Relaxed structures: Si3N4

Biaxial strain was applied to Si3N4 in the (001) plane. Positive strain is tensile. The atoms and the rest of the lattice relaxed, so that the only stress is the imposed one.

Si3N4 (Fd-3m), -1.6% biaxial strain in the (001) plane, relaxed in PBEsol (Quantum ESPRESSO):
{"group": "I4_1/amd", "origin": 2, "cell": {"a": 5.386, "c": 7.829}, "sites": [["N", "16h", 0, 0.0131, 0.7588], ["Si", "4b", 0, 0.25, 0.375], ["Si", "8c", 0, 0, 0]]}

Si3N4 (Fd-3m), -0.8% biaxial strain in the (001) plane, relaxed in PBEsol (Quantum ESPRESSO):
{"group": "I4_1/amd", "origin": 2, "cell": {"a": 5.429, "c": 7.785}, "sites": [["N", "16h", 0, 0.014, 0.7581], ["Si", "4b", 0, 0.25, 0.375], ["Si", "8c", 0, 0, 0]]}

Si3N4 (Fd-3m), +0.8% biaxial strain in the (001) plane, relaxed in PBEsol (Quantum ESPRESSO):
{"group": "I4_1/amd", "origin": 2, "cell": {"a": 5.517, "c": 7.696}, "sites": [["N", "16h", 0, 0.0157, 0.7568], ["Si", "4b", 0, 0.25, 0.375], ["Si", "8c", 0, 0, 0]]}

Si3N4 (Fd-3m), +1.6% biaxial strain in the (001) plane, relaxed in PBEsol (Quantum ESPRESSO):
{"group": "I4_1/amd", "origin": 2, "cell": {"a": 5.561, "c": 7.652}, "sites": [["N", "16h", 0, 0.0164, 0.7561], ["Si", "4b", 0, 0.25, 0.375], ["Si", "8c", 0, 0, 0]]}

Si3N4 (Fd-3m), +1.6% biaxial strain in the (001) plane, other dimensions held, relaxed in PBEsol (Quantum ESPRESSO):
{"group": "I4_1/amd", "origin": 2, "cell": {"a": 5.561, "c": 7.74}, "sites": [["N", "16h", 0, 0.0159, 0.7569], ["Si", "4b", 0, 0.25, 0.375], ["Si", "8c", 0, 0, 0]]}
